Crystal record: Mn3FePt4 (P2/m)

This crystal was built from Mn3FeNi4 (P2/m; itself made from NiMn by substitution) by replacing Ni by Pt.

We optimised the atoms and lattice with plane-wave PBEsol in VASP, keeping the symmetry. We then ran r2SCAN (VASP) and GAM (VASP) on the result. For comparison we relaxed it with the machine-learned potential PET-OMat-S.

Computing times, on virtual CPUs of a shared Intel Xeon server
Method | k-points | One run
PBEsol (VASP) | 9×13×4 | not given
GAM (VASP) | 9×13×4 | not given
r2SCAN (VASP) | 9×13×4 | not given
PET-OMat-S | n/a | under 1 s on 1 CPU
PBEsol+DMFT (w2dynamics) | 12×8×4 | 12 min on 16 CPUs
One run is the wall time to compute the 8-atom cell from scratch, at fixed geometry with those k-points, plus any analysis of its bands, orbitals and charges, which differs between methods. DMFT's k-points and times are for primitive cells, which can have fewer atoms, and one run covers its bands and all the iterations of its loop.

The formation energy's elemental references include antiferromagnetic fcc Mn. GAM is a nonseparable gradient functional of the Minnesota family, made for molecules, including those with transition metals. The density of states is a broadened average over interpolated bands, and can be 20% or more from the value at the Fermi level itself. The spins were started parallel, and another order may lie lower.

The crystal is monoclinic (P2/m). Its primitive cell in POSCAR format:
Mn3FePt4
1.0
4.5226 0 -0.5536
0 2.7948 0
-1.2249 0 9.026
Mn Fe Pt
3 1 4
Direct
0 0 0
0.4777 0 0.7455
0.5223 0 0.2545
0 0 0.5
0.5 0.5 0
0.9846 0.5 0.7496
0.5 0.5 0.5
0.0154 0.5 0.2504

Formation energy (eV/atom): PBEsol gives −0.218, PET-OMat-S gives −0.329
Spin moment per atom (μB): PBEsol gives 1.92, r2SCAN gives 2.09, GAM gives 2.10
Volume per atom (Å³): PBEsol gives 14.02, PET-OMat-S gives 14.70
Bulk modulus (GPa): PET-OMat-S gives 163
Density of states at E_F (states/eV per atom): PBEsol gives 0.92, r2SCAN gives 0.45, GAM gives 0.60

It has no band gap in PBEsol, and the states at the Fermi level are mainly Mn d, Pt d and Fe d. Dynamical mean-field theory (PBEsol+DMFT in w2dynamics; U = 6.6 eV and J = 0.82 eV on Fe d; U = 6 eV and J = 0.76 eV on Mn d) describes the paramagnet at 600 K. Such results depend on U and J. The paramagnet is a bad metal, in which d electrons of Mn and Fe scatter too strongly to form quasiparticles, so it has no mass enhancement. It has unscreened d moments of up to 3.8 μB.

At 0 K, PET-OMat-S finds no imaginary vibration in a supercell of 64 atoms.